Relaxed structures: ScIn3O6

Biaxial strain was applied to ScIn3O6 in the (0001) plane. Positive strain is tensile. The atoms and the rest of the lattice relaxed, so that the only stress is the imposed one.

ScIn3O6 (R3), -0.8% biaxial strain in the (0001) plane, relaxed in PBE (GPAW):
{"group": "R3", "cell": {"a": 5.465, "c": 14.791}, "sites": [["In", "3a", 0, 0, 0.1446], ["In", "3a", 0, 0, 0.357], ["In", "3a", 0, 0, 0.8577], ["O", "9b", 0.0045, 0.7091, 0.7482], ["O", "9b", 0.0128, 0.3095, 0.2501], ["Sc", "3a", 0, 0, 0.6459]]}

ScIn3O6 (R3), +0.8% biaxial strain in the (0001) plane, relaxed in PBE (GPAW):
{"group": "R3", "cell": {"a": 5.553, "c": 14.56}, "sites": [["In", "3a", 0, 0, 0.1434], ["In", "3a", 0, 0, 0.3582], ["In", "3a", 0, 0, 0.8591], ["O", "9b", 0.0043, 0.7094, 0.7481], ["O", "9b", 0.0123, 0.3089, 0.2501], ["Sc", "3a", 0, 0, 0.645]]}

ScIn3O6 (R3), +1.6% biaxial strain in the (0001) plane, relaxed in PBE (GPAW):
{"group": "R3", "cell": {"a": 5.597, "c": 14.45}, "sites": [["In", "3a", 0, 0, 0.1428], ["In", "3a", 0, 0, 0.3587], ["In", "3a", 0, 0, 0.8598], ["O", "9b", 0.0042, 0.7094, 0.748], ["O", "9b", 0.0121, 0.3086, 0.2501], ["Sc", "3a", 0, 0, 0.6445]]}

ScIn3O6 (R3), +1.6% biaxial strain in the (0001) plane, other dimensions held, relaxed in PBE (GPAW):
{"group": "R3", "cell": {"a": 5.597, "c": 14.674}, "sites": [["In", "3a", 0, 0, 0.1436], ["In", "3a", 0, 0, 0.3579], ["In", "3a", 0, 0, 0.8588], ["O", "9b", 0.0043, 0.7092, 0.748], ["O", "9b", 0.0122, 0.3091, 0.2501], ["Sc", "3a", 0, 0, 0.6452]]}
